Relaxed structures: NaAlSe2

Films of NaAlSe2 with (010) faces were cut to different thicknesses. Each has the bulk's composition, and bare surfaces. Indices refer to the conventional cell of the ordered crystal (C2/c). The in-plane lattice was held at the bulk's, and all atoms relaxed.

NaAlSe2 (C2/c), relaxed in HSE06 (VASP):
{"group": "C2/c", "cell": {"a": 8.737, "b": 9.29, "c": 6.227, "beta": 126.53}, "sites": [["Al", "4e", 0, 0.4904, 0.25], ["Na", "4e", 0, 0.1103, 0.75], ["Se", "8f", 0.1929, 0.3691, 0.6726]]}

The (010) surface of NaAlSe2 (C2/c), 4.4 Å film, relaxed in HSE06 (VASP):
8
Lattice="7.094 0.0032 0 -0.8998 6.1596 0 0 0 15.4613" pbc="T T F"
Se 1.37 0.187 6.525
Se 5.274 2.896 6.525
Na 2.872 4.621 7.048
Al -0.225 1.54 7.724
Al -0.675 4.62 7.737
Na 3.322 1.542 8.413
Se 0.92 3.267 8.937
Se 4.825 5.976 8.937

The (010) surface of NaAlSe2 (C2/c), 4.4 Å film, relaxed in PBEsol (VASP):
8
Lattice="7.0567 0.0003 0 -0.8975 6.184 0 0 0 15.4613" pbc="T T F"
Se 1.375 0.189 6.518
Se 5.233 2.903 6.518
Na 2.855 4.638 7.055
Al -0.224 1.546 7.727
Al -0.673 4.638 7.734
Na 3.304 1.546 8.407
Se 0.926 3.281 8.943
Se 4.784 5.995 8.943

The (010) surface of NaAlSe2 (C2/c), 4.4 Å film, relaxed in r2SCAN (VASP):
8
Lattice="7.0591 -0.0024 0 -0.9003 6.1761 0 0 0 15.4613" pbc="T T F"
Se 1.376 0.187 6.531
Se 5.233 2.898 6.531
Na 2.854 4.631 7.027
Al -0.225 1.544 7.722
Al -0.675 4.632 7.739
Na 3.304 1.543 8.434
Se 0.926 3.275 8.931
Se 4.783 5.987 8.931

The (010) surface of NaAlSe2 (C2/c), 8.8 Å film, relaxed in HSE06 (VASP):
16
Lattice="7.094 0.0032 0 -0.8998 6.1596 0 0 0 19.8652" pbc="T T F"
Se 1.391 0.164 6.364
Se 5.253 2.919 6.364
Na 2.872 4.621 7.017
Al -0.225 1.54 7.481
Al -0.675 4.62 7.574
Na 3.322 1.542 8.664
Se 0.875 3.225 8.792
Se 4.869 6.018 8.792
Se 4.422 3.226 11.073
Se 1.322 6.016 11.073
Na -0.225 1.54 11.201
Al 2.872 4.621 12.291
Al 3.322 1.542 12.384
Na -0.675 4.62 12.849
Se 4.938 0.165 13.501
Se 1.706 2.918 13.501

The (010) surface of NaAlSe2 (C2/c), 8.8 Å film, relaxed in PBEsol (VASP):
16
Lattice="7.0567 0.0003 0 -0.8975 6.184 0 0 0 19.8652" pbc="T T F"
Se 1.389 0.161 6.454
Se 5.218 2.931 6.454
Na 2.855 4.638 7.152
Al -0.224 1.546 7.59
Al -0.673 4.638 7.687
Na 3.304 1.546 8.619
Se 0.885 3.237 8.908
Se 4.826 6.039 8.908
Se 4.413 3.237 10.957
Se 1.297 6.039 10.957
Na -0.224 1.546 11.246
Al 2.855 4.638 12.178
Al 3.304 1.546 12.276
Na -0.673 4.638 12.713
Se 4.918 0.161 13.412
Se 1.69 2.931 13.412

The (010) surface of NaAlSe2 (C2/c), 8.8 Å film, relaxed in r2SCAN (VASP):
16
Lattice="7.0591 -0.0024 0 -0.9003 6.1761 0 0 0 19.8652" pbc="T T F"
Se 1.395 0.161 6.404
Se 5.214 2.924 6.404
Na 2.854 4.631 7.036
Al -0.225 1.544 7.514
Al -0.675 4.632 7.619
Na 3.304 1.543 8.655
Se 0.882 3.229 8.823
Se 4.826 6.033 8.823
Se 4.412 3.227 11.042
Se 1.297 6.034 11.042
Na -0.225 1.544 11.21
Al 2.854 4.631 12.246
Al 3.304 1.543 12.351
Na -0.675 4.632 12.829
Se 4.925 0.16 13.461
Se 1.684 2.925 13.461

The (010) surface of NaAlSe2 (C2/c), 13.2 Å film, relaxed in HSE06 (VASP):
24
Lattice="7.094 0.0032 0 -0.8998 6.1596 0 0 0 24.2691" pbc="T T F"
Se 1.388 0.162 6.246
Se 5.256 2.921 6.246
Na 2.872 4.621 6.904
Al -0.225 1.54 7.365
Al -0.675 4.62 7.461
Na 3.322 1.542 8.53
Se 0.876 3.224 8.676
Se 4.868 6.018 8.676
Se 4.445 3.208 10.917
Se 1.299 6.035 10.917
Na -0.225 1.54 11.083
Al 2.872 4.621 12.048
Al 3.322 1.542 12.221
Na -0.675 4.62 13.186
Se 4.895 0.128 13.352
Se 1.749 2.955 13.352
Se 1.326 0.144 15.593
Se 5.318 2.939 15.593
Na 2.872 4.621 15.739
Al -0.225 1.54 16.808
Al -0.675 4.62 16.904
Na 3.322 1.542 17.365
Se 0.938 3.242 18.023
Se 4.806 6.001 18.023

The (010) surface of NaAlSe2 (C2/c), 13.2 Å film, relaxed in PBEsol (VASP):
24
Lattice="7.0567 0.0003 0 -0.8975 6.184 0 0 0 24.2691" pbc="T T F"
Se 1.384 0.159 6.434
Se 5.224 2.933 6.434
Na 2.855 4.638 7.128
Al -0.224 1.546 7.576
Al -0.673 4.638 7.676
Na 3.304 1.546 8.586
Se 0.887 3.236 8.893
Se 4.823 6.04 8.893
Se 4.437 3.216 10.906
Se 1.273 6.061 10.906
Na -0.224 1.546 11.252
Al 2.855 4.638 12.042
Al 3.304 1.546 12.227
Na -0.673 4.638 13.017
Se 4.886 0.124 13.363
Se 1.722 2.969 13.363
Se 1.336 0.144 15.376
Se 5.272 2.948 15.376
Na 2.855 4.638 15.683
Al -0.224 1.546 16.593
Al -0.673 4.638 16.694
Na 3.304 1.546 17.142
Se 0.935 3.251 17.835
Se 4.775 6.025 17.835

The (010) surface of NaAlSe2 (C2/c), 13.2 Å film, relaxed in r2SCAN (VASP):
24
Lattice="7.0591 -0.0024 0 -0.9003 6.1761 0 0 0 24.2691" pbc="T T F"
Se 1.394 0.161 6.313
Se 5.215 2.925 6.313
Na 2.854 4.631 6.957
Al -0.225 1.544 7.423
Al -0.675 4.632 7.53
Na 3.304 1.543 8.563
Se 0.883 3.228 8.733
Se 4.826 6.034 8.733
Se 4.436 3.208 10.924
Se 1.272 6.054 10.924
Na -0.225 1.544 11.131
Al 2.854 4.631 12.039
Al 3.304 1.543 12.23
Na -0.675 4.632 13.138
Se 4.887 0.12 13.345
Se 1.722 2.966 13.345
Se 1.333 0.14 15.536
Se 5.276 2.946 15.536
Na 2.854 4.631 15.706
Al -0.225 1.544 16.739
Al -0.675 4.632 16.846
Na 3.304 1.543 17.312
Se 0.943 3.249 17.956
Se 4.765 6.013 17.956
